Relaxed structures: La2Y4Li5Ag

In La2Y4Li5Ag, every Ag atom was replaced by Cu, Cd or Au. Each began in the structure of La2Y4Li5Ag, and the atoms and the lattice relaxed within its symmetry.

La2Y4Li5Cu (I4/mmm), relaxed in PBEsol (VASP):
{"group": "I4/mmm", "cell": {"a": 5.065, "c": 23.057}, "sites": [["Cu", "2b", 0, 0, 0.5], ["La", "4d", 0, 0.5, 0.25], ["Li", "2a", 0, 0, 0], ["Li", "4e", 0, 0, 0.1581], ["Li", "4e", 0, 0, 0.3407], ["Y", "8g", 0, 0.5, 0.0736]]}

La2Y4Li5Cd (I4/mmm), relaxed in PBEsol (VASP):
{"group": "I4/mmm", "cell": {"a": 5.218, "c": 22.723}, "sites": [["Cd", "2b", 0, 0, 0.5], ["La", "4d", 0, 0.5, 0.25], ["Li", "2a", 0, 0, 0], ["Li", "4e", 0, 0, 0.1615], ["Li", "4e", 0, 0, 0.3381], ["Y", "8g", 0, 0.5, 0.08]]}

La2Y4Li5Au (I4/mmm), relaxed in PBEsol (VASP):
{"group": "I4/mmm", "cell": {"a": 5.088, "c": 23.101}, "sites": [["Au", "2b", 0, 0, 0.5], ["La", "4d", 0, 0.5, 0.25], ["Li", "2a", 0, 0, 0], ["Li", "4e", 0, 0, 0.1584], ["Li", "4e", 0, 0, 0.3395], ["Y", "8g", 0, 0.5, 0.0752]]}
